Relaxed structures: In3GaP4

Biaxial strain was applied to In3GaP4 in the (0001) plane. Positive strain is tensile. Indices refer to the conventional cell of the ordered crystal (R3m). On the cubic axes of the simpler crystal in which Ga and In aren't told apart, (0001) is of the type {111}. The atoms and the rest of the lattice relaxed, so that the only stress is the imposed one.

In3GaP4 (R3m), relaxed in PBEsol+D3(BJ) (SIESTA):
{"group": "R3m", "cell": {"a": 4.063, "c": 39.931}, "sites": [["Ga", "3a", 0, 0, 0.75], ["In", "3a", 0, 0, 0.0022], ["In", "3a", 0, 0, 0.2498], ["In", "3a", 0, 0, 0.4974], ["P", "3a", 0, 0, 0.1866], ["P", "3a", 0, 0, 0.4339], ["P", "3a", 0, 0, 0.6911], ["P", "3a", 0, 0, 0.9389]]}

In3GaP4 (R3m), -0.8% biaxial strain in the (0001) plane, relaxed in PBEsol (VASP):
{"group": "R3m", "cell": {"a": 4.047, "c": 40.251}, "sites": [["Ga", "3a", 0, 0, 0.7498], ["In", "3a", 0, 0, 0.002], ["In", "3a", 0, 0, 0.2497], ["In", "3a", 0, 0, 0.4973], ["P", "3a", 0, 0, 0.1868], ["P", "3a", 0, 0, 0.434], ["P", "3a", 0, 0, 0.6913], ["P", "3a", 0, 0, 0.9391]]}

In3GaP4 (R3m), -0.8% biaxial strain in the (0001) plane, relaxed in PBEsol+D3(BJ) (SIESTA):
{"group": "R3m", "cell": {"a": 4.031, "c": 40.128}, "sites": [["Ga", "3a", 0, 0, 0.7499], ["In", "3a", 0, 0, 0.002], ["In", "3a", 0, 0, 0.2496], ["In", "3a", 0, 0, 0.4972], ["P", "3a", 0, 0, 0.1868], ["P", "3a", 0, 0, 0.434], ["P", "3a", 0, 0, 0.6914], ["P", "3a", 0, 0, 0.9392]]}

In3GaP4 (R3m), -1.6% biaxial strain in the (0001) plane, relaxed in PBEsol (VASP):
{"group": "R3m", "cell": {"a": 4.015, "c": 40.439}, "sites": [["Ga", "3a", 0, 0, 0.2503], ["In", "3a", 0, 0, 0.503], ["In", "3a", 0, 0, 0.7505], ["In", "3a", 0, 0, 0.9981], ["P", "3a", 0, 0, 0.0607], ["P", "3a", 0, 0, 0.3084], ["P", "3a", 0, 0, 0.5659], ["P", "3a", 0, 0, 0.8131]]}

In3GaP4 (R3m), -1.6% biaxial strain in the (0001) plane, relaxed in PBEsol+D3(BJ) (SIESTA):
{"group": "R3m", "cell": {"a": 3.999, "c": 40.329}, "sites": [["Ga", "3a", 0, 0, 0.7498], ["In", "3a", 0, 0, 0.0018], ["In", "3a", 0, 0, 0.2494], ["In", "3a", 0, 0, 0.4969], ["P", "3a", 0, 0, 0.1869], ["P", "3a", 0, 0, 0.4341], ["P", "3a", 0, 0, 0.6916], ["P", "3a", 0, 0, 0.9394]]}

In3GaP4 (R3m), -2.4% biaxial strain in the (0001) plane, relaxed in PBEsol (VASP):
{"group": "R3m", "cell": {"a": 3.982, "c": 40.634}, "sites": [["Ga", "3a", 0, 0, 0.2504], ["In", "3a", 0, 0, 0.5032], ["In", "3a", 0, 0, 0.7507], ["In", "3a", 0, 0, 0.9983], ["P", "3a", 0, 0, 0.0605], ["P", "3a", 0, 0, 0.3082], ["P", "3a", 0, 0, 0.5658], ["P", "3a", 0, 0, 0.8129]]}

In3GaP4 (R3m), -2.4% biaxial strain in the (0001) plane, relaxed in PBEsol+D3(BJ) (SIESTA):
{"group": "R3m", "cell": {"a": 3.966, "c": 40.533}, "sites": [["Ga", "3a", 0, 0, 0.2503], ["In", "3a", 0, 0, 0.5033], ["In", "3a", 0, 0, 0.7508], ["In", "3a", 0, 0, 0.9984], ["P", "3a", 0, 0, 0.0604], ["P", "3a", 0, 0, 0.3081], ["P", "3a", 0, 0, 0.5658], ["P", "3a", 0, 0, 0.8129]]}

In3GaP4 (R3m), -2.4% biaxial strain in the (0001) plane, other dimensions held, relaxed in PBEsol (VASP):
{"group": "R3m", "cell": {"a": 3.982, "c": 40.076}, "sites": [["Ga", "3a", 0, 0, 0.2502], ["In", "3a", 0, 0, 0.5031], ["In", "3a", 0, 0, 0.7506], ["In", "3a", 0, 0, 0.9981], ["P", "3a", 0, 0, 0.0606], ["P", "3a", 0, 0, 0.3084], ["P", "3a", 0, 0, 0.566], ["P", "3a", 0, 0, 0.8131]]}

In3GaP4 (R3m), -2.4% biaxial strain in the (0001) plane, other dimensions held, relaxed in PBEsol+D3(BJ) (SIESTA):
{"group": "R3m", "cell": {"a": 3.966, "c": 39.926}, "sites": [["Ga", "3a", 0, 0, 0.2501], ["In", "3a", 0, 0, 0.5032], ["In", "3a", 0, 0, 0.7506], ["In", "3a", 0, 0, 0.9982], ["P", "3a", 0, 0, 0.0606], ["P", "3a", 0, 0, 0.3083], ["P", "3a", 0, 0, 0.566], ["P", "3a", 0, 0, 0.8131]]}
